Relaxed structures: Ni3Al4

In Ni3Al4, every Ni atom was replaced by Co, Cu, Rh or Pt. Each began in the structure of Ni3Al4, and the atoms and the lattice relaxed within its symmetry.

Co3Al4 (C2/m), relaxed in PBEsol (VASP):
{"group": "C2/m", "cell": {"a": 11.077, "b": 3.868, "c": 4.78, "beta": 109.62}, "sites": [["Al", "4i", 0.0748, 0.5, 0.2895], ["Al", "4i", 0.1694, 0, 0.7965], ["Co", "2a", 0, 0, 0], ["Co", "4i", 0.2158, 0, 0.3352]]}

Pt3Al4 (C2/m), relaxed in PBEsol (VASP):
{"group": "C2/m", "cell": {"a": 11.114, "b": 3.99, "c": 5.653, "beta": 109.14}, "sites": [["Al", "4i", 0.0651, 0.5, 0.29], ["Al", "4i", 0.1738, 0, 0.8231], ["Pt", "2a", 0, 0, 0], ["Pt", "4i", 0.2435, 0, 0.3216]]}

Pt3Al4 (C2/m), held on the lattice of Ni3Al4, relaxed in PBEsol (VASP):
{"group": "C2/m", "cell": {"a": 11.293, "b": 3.842, "c": 4.751, "beta": 107.72}, "sites": [["Al", "4i", 0.1132, 0, 0.6162], ["Al", "4i", 0.1222, 0.5, 0.2342], ["Pt", "2a", 0, 0, 0], ["Pt", "4i", 0.2406, 0.5, 0.7903]]}
